Relaxed structures: Y2ScCu3

Films of Y2ScCu3 with (101) faces were cut to different thicknesses. Each has the bulk's composition, and bare surfaces. Indices refer to the conventional cell of the ordered crystal (P4/mmm). On the cubic axes of the simpler crystal in which Sc and Y aren't told apart, (101) is of the type {310}. The in-plane lattice was held at the bulk's, and all atoms relaxed.

The (101) surface of Y2ScCu3 (P4/mmm), 6.4 Å film, relaxed in r2SCAN:
12
Lattice="10.6907 0 0 0 3.3935 0 0 0 18.4584" pbc="T T F"
Cu 0.375 1.697 6.482
Y 6.213 0 6.917
Sc 9.445 0 7.797
Y 2.162 0 8.076
Cu 4.529 1.697 8.241
Cu 7.366 1.697 8.842
Cu 0.089 1.697 9.617
Cu 2.926 1.697 10.217
Y 5.293 0 10.382
Sc 8.7 0 10.661
Y 1.242 0 11.541
Cu 7.08 1.697 11.977

The (101) surface of Y2ScCu3 (P4/mmm), 6.4 Å film, relaxed in PBEsol:
12
Lattice="10.5773 0 0 0 3.3598 0 0 0 18.4584" pbc="T T F"
Cu 0.374 1.68 6.541
Y 6.186 0 6.921
Sc 9.336 0 7.816
Y 2.153 0 8.086
Cu 4.51 1.68 8.254
Cu 7.259 1.68 8.884
Cu 0.116 1.68 9.574
Cu 2.866 1.68 10.204
Y 5.222 0 10.372
Sc 8.617 0 10.642
Y 1.19 0 11.538
Cu 7.002 1.68 11.918

The (101) surface of Y2ScCu3 (P4/mmm), 9.6 Å film, relaxed in r2SCAN:
18
Lattice="10.6907 0 0 0 3.3935 0 0 0 21.6442" pbc="T T F"
Y 6.193 0 6.678
Cu 0.586 1.697 6.74
Sc 9.412 0 7.742
Cu 4.459 1.697 8.027
Y 2.178 0 8.435
Cu 7.48 1.697 8.663
Cu 10.47 1.697 9.51
Y 5.408 0 10.031
Sc 8.533 0 10.822
Cu 3.188 1.697 10.822
Y 0.968 0 11.614
Cu 6.597 1.697 12.135
Cu 9.587 1.697 12.982
Y 4.198 0 13.209
Cu 1.917 1.697 13.617
Sc 7.654 0 13.903
Cu 5.791 1.697 14.904
Y 0.183 0 14.966

The (101) surface of Y2ScCu3 (P4/mmm), 9.6 Å film, relaxed in PBEsol:
18
Lattice="10.5773 0 0 0 3.3598 0 0 0 21.6442" pbc="T T F"
Y 6.145 0 6.707
Cu 0.611 1.68 6.788
Sc 9.319 0 7.749
Cu 4.419 1.68 8.044
Y 2.158 0 8.473
Cu 7.407 1.68 8.69
Cu 10.359 1.68 9.517
Y 5.356 0 10.032
Sc 8.443 0 10.822
Cu 3.154 1.68 10.822
Y 0.953 0 11.612
Cu 6.527 1.68 12.127
Cu 9.479 1.68 12.954
Y 4.151 0 13.171
Cu 1.89 1.68 13.6
Sc 7.566 0 13.896
Y 0.164 0 14.937
Cu 5.697 1.68 14.857

The (101) surface of Y2ScCu3 (P4/mmm), 15.9 Å film, relaxed in r2SCAN:
30
Lattice="10.6907 0 0 0 3.3935 0 0 0 28.0158" pbc="T T F"
Y 6.254 0 6.626
Cu 0.581 1.697 6.64
Sc 9.472 0 7.785
Cu 4.412 1.697 7.897
Y 2.108 0 8.413
Cu 7.505 1.697 8.601
Cu 10.512 1.697 9.691
Y 5.393 0 9.892
Cu 3.125 1.697 10.622
Sc 8.53 0 10.814
Y 1.009 0 11.791
Cu 6.637 1.697 12.038
Cu 9.395 1.697 12.849
Y 4.279 0 12.981
Sc 7.455 0 14.008
Cu 2.109 1.697 14.008
Y 10.63 0 15.034
Cu 5.514 1.697 15.167
Cu 8.272 1.697 15.977
Y 3.21 0 16.225
Sc 6.38 0 17.202
Cu 1.094 1.697 17.394
Y 9.517 0 18.124
Cu 4.397 1.697 18.325
Cu 7.404 1.697 19.415
Y 2.111 0 19.603
Cu 10.498 1.697 20.119
Sc 5.437 0 20.23
Y 8.655 0 21.39
Cu 3.638 1.697 21.376

The (101) surface of Y2ScCu3 (P4/mmm), 15.9 Å film, relaxed in PBEsol:
30
Lattice="10.5773 0 0 0 3.3598 0 0 0 28.0158" pbc="T T F"
Y 6.219 0 6.683
Cu 0.614 1.68 6.725
Sc 9.387 0 7.821
Cu 4.382 1.68 7.934
Y 2.101 0 8.477
Cu 7.435 1.68 8.664
Cu 10.428 1.68 9.708
Y 5.343 0 9.92
Cu 3.091 1.68 10.672
Sc 8.45 0 10.831
Y 0.995 0 11.819
Cu 6.571 1.68 12.044
Cu 9.297 1.68 12.865
Y 4.24 0 12.985
Sc 7.376 0 14.008
Cu 2.087 1.68 14.008
Y 10.511 0 15.031
Cu 5.454 1.68 15.151
Cu 8.18 1.68 15.972
Y 3.179 0 16.197
Sc 6.301 0 17.185
Cu 1.083 1.68 17.344
Y 9.409 0 18.096
Cu 4.323 1.68 18.307
Cu 7.316 1.68 19.351
Y 2.073 0 19.538
Cu 10.369 1.68 20.082
Sc 5.364 0 20.195
Y 8.532 0 21.333
Cu 3.56 1.68 21.291
